Relaxed structures: BN

In BN, every N atom was replaced by P, As or Sb. Each began in the structure of BN, and the atoms and the lattice relaxed within its symmetry.

BAs (P-6m2), relaxed in rev-vdW-DF2 (VASP):
{"group": "P-6m2", "cell": {"a": 3.388, "c": 7.37}, "sites": [["As", "1c", "1/3", "2/3", 0], ["As", "1f", "2/3", "1/3", 0.5], ["B", "1a", 0, 0, 0], ["B", "1d", "1/3", "2/3", 0.5]]}

BSb (P-6m2), relaxed in rev-vdW-DF2 (VASP):
{"group": "P-6m2", "cell": {"a": 3.736, "c": 7.564}, "sites": [["B", "1a", 0, 0, 0], ["B", "1d", "1/3", "2/3", 0.5], ["Sb", "1c", "1/3", "2/3", 0], ["Sb", "1f", "2/3", "1/3", 0.5]]}
